Relaxed structures: Rh

In pure Rh, a fraction x of the Rh atoms was replaced by Ru. Every composition used one cell of 4 atoms, and the atoms and the lattice relaxed.

Rh (Fm-3m), relaxed in mBEEF (VASP):
{"group": "Fm-3m", "cell": {"a": 3.776}, "sites": [["Rh", "4a", 0, 0, 0]]}

RuRh3 (Pm-3m), relaxed in LDA (GPAW):
{"group": "Pm-3m", "cell": {"a": 3.754}, "sites": [["Rh", "3c", 0, 0.5, 0.5], ["Ru", "1a", 0, 0, 0]]}

RuRh (P4/mmm), relaxed in r2SCAN (VASP):
{"group": "P4/mmm", "cell": {"a": 2.669, "c": 3.835}, "sites": [["Rh", "1d", 0.5, 0.5, 0.5], ["Ru", "1a", 0, 0, 0]]}

RuRh (P4/mmm), relaxed in LDA (GPAW):
{"group": "P4/mmm", "cell": {"a": 2.64, "c": 3.778}, "sites": [["Rh", "1d", 0.5, 0.5, 0.5], ["Ru", "1a", 0, 0, 0]]}

RuRh (P4/mmm), relaxed in mBEEF (VASP):
{"group": "P4/mmm", "cell": {"a": 2.647, "c": 3.813}, "sites": [["Rh", "1d", 0.5, 0.5, 0.5], ["Ru", "1a", 0, 0, 0]]}

Ru3Rh (Pm-3m), relaxed in r2SCAN (VASP):
{"group": "Pm-3m", "cell": {"a": 3.791}, "sites": [["Rh", "1b", 0.5, 0.5, 0.5], ["Ru", "3d", 0, 0, 0.5]]}

Ru3Rh (Pm-3m), relaxed in LDA (GPAW):
{"group": "Pm-3m", "cell": {"a": 3.742}, "sites": [["Rh", "1b", 0.5, 0.5, 0.5], ["Ru", "3d", 0, 0, 0.5]]}

Ru (Fm-3m), relaxed in r2SCAN (VASP):
{"group": "Fm-3m", "cell": {"a": 3.79}, "sites": [["Ru", "4a", 0, 0, 0]]}

Ru (Fm-3m), relaxed in mBEEF (VASP):
{"group": "Fm-3m", "cell": {"a": 3.761}, "sites": [["Ru", "4a", 0, 0, 0]]}
